Crystal record: Pd2P (Fm-3m)

Pd2P was modelled from Cu2P (Fm-3m) by replacing Cu by Pd.

r2SCAN: meta-GGA DFT (our DFT code), gave the structure
HSE06: hybrid DFT (our DFT code), relaxed for itself

Computing times, on virtual CPUs of a shared AMD EPYC server
Method | k-points | One run
r2SCAN (our DFT code) | 11×11×11 | 11 s on 1 CPU
r2SCAN+rVV10 (our DFT code) | 11×11×11 | 9.3 s on 1 CPU
HSE06 (our DFT code) | 9×9×9 | 37 s on 2 CPUs
RPA@r2SCAN (VASP) | n/a | not given
PBEsol+DMFT (w2dynamics) | 18×18×18 | not given
One run is the wall time to compute the 3-atom cell from scratch, at fixed geometry with those k-points, plus any analysis of its bands, orbitals and charges, which differs between methods. The RPA's time for a cell covers about twenty starts of its program, on the primitive cell and several k-meshes, which count as one run. DMFT's k-points and times are for primitive cells, which can have fewer atoms, and one run covers its bands and all the iterations of its loop.

The formation energy's elemental references include orthorhombic P. The plasma energy is the unscreened one, from the bands' slopes on the Fermi surface, which was sampled on a fine grid of its own, and not on the k-mesh. It is not the plasmon's energy, which is shifted by transitions between bands. Among metals that have been measured, Drude fits to optical data mostly come within 10% of such values for simple and noble metals. They are up to about 40% lower for transition metals and their compounds, and lower still for strongly correlated ones. The resistivity is only the part that phonons cause in a perfect, ordered crystal, by the Boltzmann equation with harmonic phonons and no thermal expansion. ABINIT's is scaled to our DFT code's PBEsol plasma energy. In tests, half of 74 compounds measured 1.1 to 2 times r2SCAN's value, or 1.2 to 2.1 times PBEsol's, in part from their defects. A quarter measured more, carbides often several times as much, and a few about a third less than was computed. HSE06 tends to make a metal's bands too wide and its moments too large, so a GGA is often nearer to measurement.

data_Pd2P
_symmetry_space_group_name_H-M 'Fm-3m'
_symmetry_Int_Tables_number 225
_cell_length_a 5.69
_cell_length_b 5.69
_cell_length_c 5.69
_cell_angle_alpha 90
_cell_angle_beta 90
_cell_angle_gamma 90
loop_
_atom_site_label
_atom_site_fract_x
_atom_site_fract_y
_atom_site_fract_z
P1 0 0 0
Pd1 0.25 0.25 0.25

Formation energy (eV/atom): r2SCAN gives −0.440, HSE06 gives −0.527
Volume per atom (Å³): r2SCAN gives 15.35, HSE06 gives 15.18
Resistivity from phonons at 300 K (mean over directions), in μΩ cm: r2SCAN gives 22.9
Drude plasma energy (mean over directions), in eV: r2SCAN gives 6.78

It has no band gap in r2SCAN, and the states at the Fermi level are mainly Pd d and P p. It has none in HSE06 either. Dynamical mean-field theory (PBEsol+DMFT in w2dynamics; U = 5.1 eV and J = 0.7 eV on Pd d; a static U of 2 eV on P p) describes the paramagnet at 600 K. Such results depend on U and J, and some true Mott insulators stay metals. The paramagnet is a Fermi liquid. It has a mass enhancement of 1.0 and no large unscreened d moment.

At 0 K, r2SCAN finds no imaginary vibration in a supercell of 192 atoms. The RPA's numerical error is about 5 meV per atom in a crystal with a clear gap and 15 in one without, or at times three times that, so it doesn't resolve smaller differences. In RPA@r2SCAN (VASP), at the r2SCAN geometry, this crystal's formation energy from the elements is −0.352 eV/atom.